Relaxed structures: Y2Al5BN8

Hydrostatic pressure was applied to Y2Al5BN8. The atoms and the lattice relaxed at each pressure.

Y2Al5BN8 (P3m1), at 3 GPa, relaxed in PBE (GPAW):
{"group": "P3m1", "cell": {"a": 3.219, "c": 20.747}, "sites": [["Al", "1a", 0, 0, 0.3562], ["Al", "1a", 0, 0, 0.6354], ["Al", "1a", 0, 0, 0.8718], ["Al", "1c", "2/3", "1/3", 0.2371], ["Al", "1c", "2/3", "1/3", 0.7535], ["B", "1a", 0, 0, 0.1441], ["N", "1a", 0, 0, 0.2153], ["N", "1a", 0, 0, 0.447], ["N", "1a", 0, 0, 0.7271], ["N", "1a", 0, 0, 0.9625], ["N", "1c", "2/3", "1/3", 0.1223], ["N", "1c", "2/3", "1/3", 0.3294], ["N", "1c", "2/3", "1/3", 0.6073], ["N", "1c", "2/3", "1/3", 0.8454], ["Y", "1c", "2/3", "1/3", 0.0107], ["Y", "1c", "2/3", "1/3", 0.495]]}

Y2Al5BN8 (P3m1), at 6 GPa, relaxed in PBE (GPAW):
{"group": "P3m1", "cell": {"a": 3.198, "c": 20.659}, "sites": [["Al", "1a", 0, 0, 0.3562], ["Al", "1a", 0, 0, 0.6355], ["Al", "1a", 0, 0, 0.8716], ["Al", "1c", "2/3", "1/3", 0.2372], ["Al", "1c", "2/3", "1/3", 0.7535], ["B", "1a", 0, 0, 0.1439], ["N", "1a", 0, 0, 0.2153], ["N", "1a", 0, 0, 0.4469], ["N", "1a", 0, 0, 0.7271], ["N", "1a", 0, 0, 0.9623], ["N", "1c", "2/3", "1/3", 0.1222], ["N", "1c", "2/3", "1/3", 0.3294], ["N", "1c", "2/3", "1/3", 0.6073], ["N", "1c", "2/3", "1/3", 0.8453], ["Y", "1c", "2/3", "1/3", 0.0109], ["Y", "1c", "2/3", "1/3", 0.4953]]}

Y2Al5BN8 (P3m1), at 9 GPa, relaxed in PBE (GPAW):
{"group": "P3m1", "cell": {"a": 3.179, "c": 20.578}, "sites": [["Al", "1a", 0, 0, 0.3562], ["Al", "1a", 0, 0, 0.6355], ["Al", "1a", 0, 0, 0.8715], ["Al", "1c", "2/3", "1/3", 0.2374], ["Al", "1c", "2/3", "1/3", 0.7534], ["B", "1a", 0, 0, 0.1436], ["N", "1a", 0, 0, 0.2153], ["N", "1a", 0, 0, 0.4469], ["N", "1a", 0, 0, 0.7271], ["N", "1a", 0, 0, 0.9621], ["N", "1c", "2/3", "1/3", 0.1222], ["N", "1c", "2/3", "1/3", 0.3295], ["N", "1c", "2/3", "1/3", 0.6074], ["N", "1c", "2/3", "1/3", 0.8452], ["Y", "1c", "2/3", "1/3", 0.011], ["Y", "1c", "2/3", "1/3", 0.4956]]}
